Relaxed structures: Li3SbSe3S

In Li3SbSe3S, every Sb atom was replaced by P, As or Bi. Each began in the structure of Li3SbSe3S, and the atoms and the lattice relaxed within its symmetry.

Li3SbSe3S (Cm), relaxed in LDA (VASP):
{"group": "Cm", "cell": {"a": 8.178, "b": 8.194, "c": 6.811, "beta": 126.59}, "sites": [["Li", "2a", 0.0123, 0, 0.0183], ["Li", "4b", 0.4973, 0.2352, 0.4896], ["S", "2a", 0.3804, 0, 0.2479], ["Sb", "2a", 0.494, 0, 0.9996], ["Se", "2a", 0.3745, 0.5, 0.2773], ["Se", "4b", 0.372, 0.2493, 0.7389]]}

Li3SbSe3S (Cm), relaxed in BEEF-vdW (VASP):
{"group": "Cm", "cell": {"a": 8.348, "b": 8.371, "c": 7.039, "beta": 126.02}, "sites": [["Li", "2a", 0.0147, 0, 0.0156], ["Li", "4b", 0.4958, 0.2343, 0.4903], ["S", "2a", 0.382, 0, 0.245], ["Sb", "2a", 0.4954, 0, 0.0013], ["Se", "2a", 0.3711, 0.5, 0.269], ["Se", "4b", 0.3727, 0.2468, 0.7444]]}

Li3SbSe3S (Cm), relaxed in rev-vdW-DF2 (CP2K):
{"group": "Cm", "cell": {"a": 8.349, "b": 8.374, "c": 6.989, "beta": 126.35}, "sites": [["Li", "2a", 0.0141, 0, 0.0175], ["Li", "4b", 0.4962, 0.2357, 0.4898], ["S", "2a", 0.3819, 0, 0.2496], ["Sb", "2a", 0.4943, 0, 0.9997], ["Se", "2a", 0.3751, 0.5, 0.2746], ["Se", "4b", 0.3711, 0.2496, 0.7395]]}

Li3PSe3S (Cm), relaxed in BEEF-vdW (VASP):
{"group": "Cm", "cell": {"a": 8.224, "b": 8.26, "c": 6.643, "beta": 127.31}, "sites": [["Li", "2a", 0.0114, 0, 0.0122], ["Li", "4b", 0.4987, 0.2366, 0.4886], ["P", "2a", 0.4945, 0, 0.0057], ["S", "2a", 0.3959, 0, 0.2272], ["Se", "2a", 0.3382, 0.5, 0.2574], ["Se", "4b", 0.3813, 0.2211, 0.7601]]}

Li3PSe3S (Cm), relaxed in rev-vdW-DF2 (CP2K):
{"group": "Cm", "cell": {"a": 8.316, "b": 8.34, "c": 6.545, "beta": 128.59}, "sites": [["Li", "2a", 0.0097, 0, 0.0159], ["Li", "4b", 0.0003, 0.264, 0.4884], ["P", "2a", 0.4933, 0, 0.0044], ["S", "2a", 0.3958, 0, 0.2294], ["Se", "2a", 0.3417, 0.5, 0.2688], ["Se", "4b", 0.3794, 0.2218, 0.7524]]}

Li3AsSe3S (Cm), relaxed in r2SCAN (our DFT code):
{"group": "Cm", "cell": {"a": 8.298, "b": 8.323, "c": 6.715, "beta": 127.52}, "sites": [["As", "2a", 0.4949, 0, 0.0031], ["Li", "2a", 0.0131, 0, 0.0141], ["Li", "4b", 0.4976, 0.2367, 0.4893], ["S", "2a", 0.3934, 0, 0.2369], ["Se", "2a", 0.3497, 0.5, 0.2649], ["Se", "4b", 0.3768, 0.2286, 0.7512]]}

Li3AsSe3S (Cm), relaxed in BEEF-vdW (VASP):
{"group": "Cm", "cell": {"a": 8.301, "b": 8.334, "c": 6.786, "beta": 126.95}, "sites": [["As", "2a", 0.4941, 0, 0.0034], ["Li", "2a", 0.0132, 0, 0.0137], ["Li", "4b", 0.4981, 0.2354, 0.4888], ["S", "2a", 0.3896, 0, 0.2372], ["Se", "2a", 0.3531, 0.5, 0.2665], ["Se", "4b", 0.3769, 0.2324, 0.7507]]}

Li3AsSe3S (Cm), relaxed in rev-vdW-DF2 (CP2K):
{"group": "Cm", "cell": {"a": 8.35, "b": 8.373, "c": 6.702, "beta": 127.75}, "sites": [["As", "2a", 0.492, 0, 0.0011], ["Li", "2a", 0.0108, 0, 0.0184], ["Li", "4b", 0.0006, 0.2656, 0.4884], ["S", "2a", 0.3874, 0, 0.2384], ["Se", "2a", 0.3554, 0.5, 0.2768], ["Se", "4b", 0.3765, 0.234, 0.7443]]}

Li3BiSe3S (Cm), relaxed in PBEsol (our DFT code):
{"group": "Cm", "cell": {"a": 8.353, "b": 8.366, "c": 6.893, "beta": 126.28}, "sites": [["Bi", "2a", 0.4868, 0, 0.994], ["Li", "2a", 0.0098, 0, 0.0244], ["Li", "4b", 0.0038, 0.2685, 0.4878], ["S", "2a", 0.3699, 0, 0.2519], ["Se", "2a", 0.3761, 0.5, 0.2925], ["Se", "4b", 0.3749, 0.2586, 0.7308]]}

Li3BiSe3S (Cm), relaxed in r2SCAN (our DFT code):
{"group": "Cm", "cell": {"a": 8.372, "b": 8.397, "c": 7.05, "beta": 126.1}, "sites": [["Bi", "2a", 0.4944, 0, 0.9991], ["Li", "2a", 0.0149, 0, 0.0174], ["Li", "4b", 0.4958, 0.2356, 0.4897], ["S", "2a", 0.3791, 0, 0.2529], ["Se", "2a", 0.38, 0.5, 0.2766], ["Se", "4b", 0.3699, 0.2541, 0.7372]]}

Li3BiSe3S (Cm), relaxed in LDA (VASP):
{"group": "Cm", "cell": {"a": 8.219, "b": 8.244, "c": 6.727, "beta": 125.44}, "sites": [["Bi", "2a", 0.4763, 0, 0.9861], ["Li", "2a", 0.004, 0, 0.0315], ["Li", "4b", 0.0136, 0.2711, 0.4846], ["S", "2a", 0.3592, 0, 0.2536], ["Se", "2a", 0.3687, 0.5, 0.3062], ["Se", "4b", 0.3823, 0.2665, 0.7266]]}

Li3BiSe3S (Cm), relaxed in BEEF-vdW (VASP):
{"group": "Cm", "cell": {"a": 8.414, "b": 8.439, "c": 7.114, "beta": 125.83}, "sites": [["Bi", "2a", 0.4937, 0, 0.9993], ["Li", "2a", 0.0158, 0, 0.017], ["Li", "4b", 0.4959, 0.2332, 0.4897], ["S", "2a", 0.3757, 0, 0.2535], ["Se", "2a", 0.3838, 0.5, 0.2798], ["Se", "4b", 0.3696, 0.2577, 0.7355]]}

Li3BiSe3S (Cm), relaxed in rev-vdW-DF2 (CP2K):
{"group": "Cm", "cell": {"a": 8.393, "b": 8.422, "c": 7.052, "beta": 126.02}, "sites": [["Bi", "2a", 0.4905, 0, 0.9964], ["Li", "2a", 0.0127, 0, 0.0208], ["Li", "4b", 0.499, 0.2334, 0.4893], ["S", "2a", 0.3732, 0, 0.2557], ["Se", "2a", 0.3844, 0.5, 0.2854], ["Se", "4b", 0.3706, 0.2606, 0.7316]]}

Li3AsSe3S (Cm), held on the lattice of Li3SbSe3S, relaxed in HSE06 (our DFT code):
{"group": "Cm", "cell": {"a": 8.308, "b": 8.337, "c": 6.98, "beta": 126.15}, "sites": [["As", "2a", 0.4961, 0, 0.004], ["Li", "2a", 0.0144, 0, 0.0109], ["Li", "4b", 0.496, 0.2365, 0.49], ["S", "2a", 0.3933, 0, 0.2302], ["Se", "2a", 0.3444, 0.5, 0.2541], ["Se", "4b", 0.38, 0.2264, 0.7604]]}

Li3AsSe3S (Cm), held on the lattice of Li3SbSe3S, relaxed in PBEsol (our DFT code):
{"group": "Cm", "cell": {"a": 8.291, "b": 8.314, "c": 6.887, "beta": 126.64}, "sites": [["As", "2a", 0.4946, 0, 0.003], ["Li", "2a", 0.0117, 0, 0.0136], ["Li", "4b", 0.4982, 0.2344, 0.4892], ["S", "2a", 0.3896, 0, 0.2309], ["Se", "2a", 0.3483, 0.5, 0.265], ["Se", "4b", 0.3797, 0.2287, 0.7545]]}

Li3AsSe3S (Cm), held on the lattice of Li3SbSe3S, relaxed in r2SCAN (our DFT code):
{"group": "Cm", "cell": {"a": 8.319, "b": 8.344, "c": 6.975, "beta": 126.27}, "sites": [["As", "2a", 0.4957, 0, 0.0038], ["Li", "2a", 0.0132, 0, 0.0112], ["Li", "4b", 0.4967, 0.2364, 0.4903], ["S", "2a", 0.393, 0, 0.2306], ["Se", "2a", 0.3453, 0.5, 0.2562], ["Se", "4b", 0.3797, 0.2267, 0.7588]]}

Li3AsSe3S (Cm), held on the lattice of Li3SbSe3S, relaxed in BEEF-vdW (VASP):
{"group": "Cm", "cell": {"a": 8.349, "b": 8.372, "c": 7.038, "beta": 126.03}, "sites": [["As", "2a", 0.4955, 0, 0.0043], ["Li", "2a", 0.0124, 0, 0.0102], ["Li", "4b", 0.4971, 0.2341, 0.4907], ["S", "2a", 0.3899, 0, 0.2311], ["Se", "2a", 0.3496, 0.5, 0.2591], ["Se", "4b", 0.3792, 0.2302, 0.7569]]}

Li3AsSe3S (Cm), held on the lattice of Li3SbSe3S, relaxed in rev-vdW-DF2 (CP2K):
{"group": "Cm", "cell": {"a": 8.349, "b": 8.374, "c": 6.989, "beta": 126.35}, "sites": [["As", "2a", 0.4942, 0, 0.0026], ["Li", "2a", 0.0117, 0, 0.0139], ["Li", "4b", 0.498, 0.2344, 0.4897], ["S", "2a", 0.3888, 0, 0.2333], ["Se", "2a", 0.3523, 0.5, 0.2657], ["Se", "4b", 0.3784, 0.232, 0.7525]]}
